Orthorhombic Ru3CuAl6 from first principles

The starting structure is that of Ru2Al3 (I4/mmm), with 1/4 of the Ru replaced by Cu in one ordered arrangement.

We optimised the atoms and lattice with plane-wave r2SCAN in our DFT code, keeping the symmetry. We then ran the hybrid HSE06 (our DFT code) on the result. For comparison we relaxed it with PBEsol (our DFT code).

Computing times, on virtual CPUs of a shared AMD EPYC server
Method | k-points | One run
r2SCAN (our DFT code) | 8×8×8 | 2.8 min on 2 CPUs
r2SCAN (VASP) | 8×8×8 | not given
PBEsol (our DFT code) | 8×8×8 | 69 s on 1 CPU
r2SCAN+D3(BJ)-ATM (our DFT code) | 8×8×8 | 68 s on 1 CPU
TM (VASP) | 8×8×8 | not given
HSE06 (our DFT code) | 8×8×8 | 4.2 min on 8 CPUs
One run is the wall time to compute the 10-atom cell from scratch, at fixed geometry with those k-points, plus any analysis of its bands, orbitals and charges, which differs between methods.

HSE06 tends to make a metal's bands too wide and its moments too large, so a GGA is often nearer to measurement. The density of states is a broadened average over interpolated bands, and can be 20% or more from the value at the Fermi level itself.

The crystal is orthorhombic (Amm2). Its primitive cell in JSON:
{"lattice_angstrom": [[4.3405, 0.0, 0.0], [0.0, 2.1709, 7.1905], [0.0, -2.1709, 7.1905]], "species": ["Al", "Al", "Al", "Al", "Al", "Al", "Cu", "Ru", "Ru", "Ru"], "fractional": [[0.0, 0.9967, 0.9967], [0.0, 0.195, 0.195], [0.0, 0.8053, 0.8053], [0.5, 0.4979, 0.4979], [0.5, 0.6946, 0.6946], [0.5, 0.3105, 0.3105], [0.5, 0.1013, 0.1013], [0.0, 0.3965, 0.3965], [0.0, 0.6058, 0.6058], [0.5, 0.8965, 0.8965]]}

Property | Method and value
Formation energy (eV/atom) | r2SCAN gives −0.608, PBEsol gives −0.537
Volume per atom (Å³) | r2SCAN gives 13.55, PBEsol gives 13.51
Bulk modulus (GPa) | PBEsol gives 172
Density of states at E_F (states/eV per atom) | r2SCAN gives 0.33, HSE06 gives 0.25, PBEsol gives 0.35
Shear modulus (GPa) | PBEsol gives 84
Debye temperature from elasticity (K) | PBEsol gives 502

It has no band gap in r2SCAN. It has none in HSE06 either.

At 0 K, PBEsol finds no imaginary vibration at the zone centre.